Relaxed structures: HfVSe4

Sheets with different numbers of (100) layers were taken from layered HfVSe4, stacked as in the bulk. Indices refer to the conventional cell of the ordered crystal (C2/m). On the hexagonal axes of the simpler crystal in which V and Hf aren't told apart, (100) is of the type {0001}. Each sheet stands free in vacuum, and its atoms and in-plane lattice relaxed.

A sheet of HfVSe4 (C2/m), 1 layer, spin-polarized, relaxed in PBE+D3(BJ) (VASP):
6
Lattice="3.5346 0 0 0 6.1376 0 0 0 16.2119" pbc="T T F"
Se 1.767 1.094 6.483
Se 0 4.001 6.554
Hf 0 0 8.106
V 1.767 3.069 8.106
Se 0 2.137 9.658
Se 1.767 5.044 9.729

A sheet of HfVSe4 (C2/m), 2 layers, spin-polarized, relaxed in PBE+D3(BJ) (VASP):
12
Lattice="3.5326 0 0 0 6.1338 0 0 0 22.1932" pbc="T T F"
Se 1.766 1.104 6.463
Se 0 3.977 6.548
V 1.766 3.072 8.135
Hf 0 6.128 8.061
Se 0 2.112 9.65
Se 1.766 5.052 9.697
Se 1.766 0.923 12.543
Se 0 4.117 12.497
Hf 1.766 3.041 14.132
V 0 6.096 14.058
Se 1.766 5.192 15.645
Se 0 1.93 15.73
